Relaxed structures: LaYPS

Films of LaYPS with (11-20) faces were cut to different thicknesses. Each has the bulk's composition, and bare surfaces. The in-plane lattice was held at the bulk's, and all atoms relaxed.

The (11-20) surface of LaYPS (R3m), 4.0 Å film, relaxed in r2SCAN:
8
Lattice="7.1247 0.0048 0 -2.3491 6.678 0 0 0 15.0175" pbc="T T F"
P 1.22 1.551 6.445
S 3.44 5.098 6.472
La 5.932 3.324 6.655
Y 1.151 6.666 6.966
Y 2.326 3.327 8.052
La 4.757 6.663 8.363
S 4.615 1.759 8.546
P 0.045 4.89 8.573

The (11-20) surface of LaYPS (R3m), 4.0 Å film, relaxed in PBEsol:
8
Lattice="7.0186 -0.0011 0 -2.3195 6.594 0 0 0 15.0175" pbc="T T F"
P 1.19 1.531 6.452
S 3.4 5.027 6.479
La 5.828 3.281 6.647
Y 1.136 6.576 6.957
Y 2.296 3.279 8.061
La 4.669 6.578 8.37
S 4.559 1.73 8.539
P 0.031 4.828 8.566

The (11-20) surface of LaYPS (R3m), 6.1 Å film, relaxed in r2SCAN:
12
Lattice="7.1247 0.0048 0 -2.3491 6.678 0 0 0 17.0349" pbc="T T F"
P 1.264 1.657 6.409
La 5.95 3.307 6.525
S 3.383 5.014 6.533
Y 1.144 6.671 6.747
La 7.118 0.008 8.517
S 4.652 1.684 8.517
Y 2.303 3.296 8.517
P 0.023 4.95 8.517
Y 1.144 6.671 10.288
La 5.95 3.307 10.51
S 3.383 5.014 10.502
P 1.264 1.657 10.626

The (11-20) surface of LaYPS (R3m), 6.1 Å film, relaxed in PBEsol:
12
Lattice="7.0186 -0.0011 0 -2.3195 6.594 0 0 0 17.0349" pbc="T T F"
P 1.242 1.639 6.422
La 5.832 3.264 6.546
S 3.343 4.936 6.545
Y 1.135 6.585 6.762
La 7.007 0.006 8.517
S 4.585 1.661 8.517
Y 2.273 3.25 8.517
P 0.016 4.883 8.517
Y 1.135 6.585 10.273
La 5.832 3.264 10.489
S 3.343 4.936 10.49
P 1.242 1.639 10.613

The (11-20) surface of LaYPS (R3m), 8.1 Å film, relaxed in r2SCAN:
16
Lattice="7.1247 0.0048 0 -2.3491 6.678 0 0 0 19.0523" pbc="T T F"
P 1.265 1.653 6.382
S 3.386 5.013 6.487
La 5.96 3.311 6.563
Y 1.147 6.679 6.786
Y 2.295 3.297 8.411
La 4.763 6.678 8.433
S 4.621 1.662 8.519
P 0.048 4.983 8.505
P 1.223 1.644 10.547
S 3.447 5.001 10.534
La 5.938 3.339 10.62
Y 1.121 6.636 10.642
Y 2.322 3.34 12.266
La 4.785 6.65 12.489
S 4.561 1.674 12.566
P 0.09 4.992 12.67

The (11-20) surface of LaYPS (R3m), 8.1 Å film, relaxed in PBEsol:
16
Lattice="7.0186 -0.0011 0 -2.3195 6.594 0 0 0 19.0523" pbc="T T F"
P 1.243 1.637 6.421
S 3.342 4.936 6.506
La 5.842 3.264 6.602
Y 3.455 0.001 6.809
Y 2.275 3.259 8.443
La 4.676 6.585 8.449
S 4.556 1.636 8.542
P 0.04 4.917 8.519
P 1.199 1.62 10.534
S 3.396 4.933 10.51
La 5.836 3.288 10.603
Y 1.115 6.556 10.609
Y 2.296 3.298 12.243
S 4.502 1.639 12.546
La 4.682 6.561 12.45
P 0.083 4.934 12.632

The (11-20) surface of LaYPS (R3m), 10.1 Å film, relaxed in r2SCAN:
20
Lattice="7.1247 0.0048 0 -2.3491 6.678 0 0 0 21.0698" pbc="T T F"
P 1.258 1.653 6.397
S 3.4 5.015 6.518
La 5.955 3.315 6.552
Y 1.147 6.677 6.761
Y 2.294 3.297 8.437
La -0.002 0.008 8.454
S 4.623 1.653 8.488
P 0.048 4.988 8.481
P 1.258 1.69 10.535
La 5.934 3.325 10.535
S 3.409 4.952 10.535
Y 1.118 6.645 10.535
La -0.002 0.008 12.616
S 4.623 1.653 12.582
Y 2.294 3.297 12.633
P 0.048 4.988 12.589
Y 1.147 6.677 14.309
La 5.955 3.315 14.518
S 3.4 5.015 14.552
P 1.258 1.653 14.673

The (11-20) surface of LaYPS (R3m), 10.1 Å film, relaxed in PBEsol:
20
Lattice="7.0186 -0.0011 0 -2.3195 6.594 0 0 0 21.0698" pbc="T T F"
P 1.233 1.634 6.448
La 5.839 3.268 6.602
S 3.355 4.94 6.553
Y 1.135 6.592 6.796
La 7.007 0.002 8.489
S 4.556 1.628 8.519
Y 2.271 3.256 8.473
P 0.042 4.923 8.509
P 1.234 1.668 10.535
La 5.83 3.273 10.535
S 3.359 4.885 10.535
Y 1.117 6.57 10.535
La 7.007 0.002 12.581
S 4.556 1.628 12.551
Y 2.271 3.256 12.597
P 0.042 4.923 12.561
Y 1.135 6.592 14.274
La 5.839 3.268 14.468
S 3.355 4.94 14.517
P 1.233 1.634 14.622
